Monoclinic Ir7Ga3 from first principles

This crystal was built from Co7Ga3 (C2/m) by replacing Co by Ir.

How was it computed?
Structure relaxed by PBEsol in our DFT code. Relaxed separately: the hybrid HSE06 (our DFT code) and the machine-learned potential MACE-MPA-0.

Computing times, on virtual CPUs of a shared AMD EPYC server
Method | k-points | One run
PBEsol (our DFT code) | 8×8×6 | 81 s on 1 CPU
r2SCAN (VASP) | 8×8×6 | not given
HSE06 (our DFT code) | 8×8×6 | 79 s on 12 CPUs
MACE-MPA-0 | n/a | under 1 s on 1 CPU
One run is the wall time to compute the 10-atom cell from scratch, at fixed geometry with those k-points, plus any analysis of its bands, orbitals and charges, which differs between methods.

A machine-learned potential finds that this structure, once disturbed, distorts and gains at least 113 meV per atom. HSE06 tends to make a metal's bands too wide and its moments too large, so a GGA is often nearer to measurement. The density of states is a broadened average over interpolated bands, and can be 20% or more from the value at the Fermi level itself.

Where are the atoms?
data_Ir7Ga3
_symmetry_space_group_name_H-M 'C2/m'
_symmetry_Int_Tables_number 12
_cell_length_a 12.08
_cell_length_b 4.49
_cell_length_c 5.33
_cell_angle_alpha 90
_cell_angle_beta 100.87
_cell_angle_gamma 90
loop_
_atom_site_label
_atom_site_fract_x
_atom_site_fract_y
_atom_site_fract_z
Ir1 0 0 0
Ir2 0.1923 0 0.7428
Ir3 0.3978 0 0.5854
Ir4 0.4031 0 0.0834
Ga1 0 0 0.5
Ga2 0.2019 0 0.249

What does the calculation predict?
Method | Formation energy (eV/atom) | Volume per atom (Å³) | Density of states at E_F (states/eV per atom) | Highest phonon at Γ (cm⁻¹)
PBEsol | −0.018 | 14.20 | 1.00 | 288
HSE06 | −0.129 | 14.24 | 0.51 | n/a
MACE-MPA-0 | −0.061 | 14.59 | n/a | 264

It has no band gap in PBEsol, and the states at the Fermi level are mainly Ir d. It has none in HSE06 either.

What is known of its stability?
At 0 K, PBEsol finds it unstable against strain.